Relaxed structures: HfS2

Biaxial strain was applied to HfS2 in the (0001) plane. Positive strain is tensile. The atoms and the rest of the lattice relaxed, so that the only stress is the imposed one.

HfS2 (P-3m1), -1.2% biaxial strain in the (0001) plane, relaxed in PBE+D3(BJ) (VASP):
{"group": "P-3m1", "cell": {"a": 3.555, "c": 5.78}, "sites": [["Hf", "1a", 0, 0, 0], ["S", "2d", "1/3", "2/3", 0.2549]]}

HfS2 (P-3m1), -2.4% biaxial strain in the (0001) plane, relaxed in PBE+D3(BJ) (VASP):
{"group": "P-3m1", "cell": {"a": 3.512, "c": 5.803}, "sites": [["Hf", "1a", 0, 0, 0], ["S", "2d", "1/3", "2/3", 0.2572]]}

HfS2 (P-3m1), -3.6% biaxial strain in the (0001) plane, relaxed in PBE+D3(BJ) (VASP):
{"group": "P-3m1", "cell": {"a": 3.469, "c": 5.824}, "sites": [["Hf", "1a", 0, 0, 0], ["S", "2d", "1/3", "2/3", 0.2595]]}

HfS2 (P-3m1), -3.6% biaxial strain in the (0001) plane, other dimensions held, relaxed in PBE+D3(BJ) (VASP):
{"group": "P-3m1", "cell": {"a": 3.469, "c": 5.755}, "sites": [["Hf", "1a", 0, 0, 0], ["S", "2d", "1/3", "2/3", 0.2622]]}
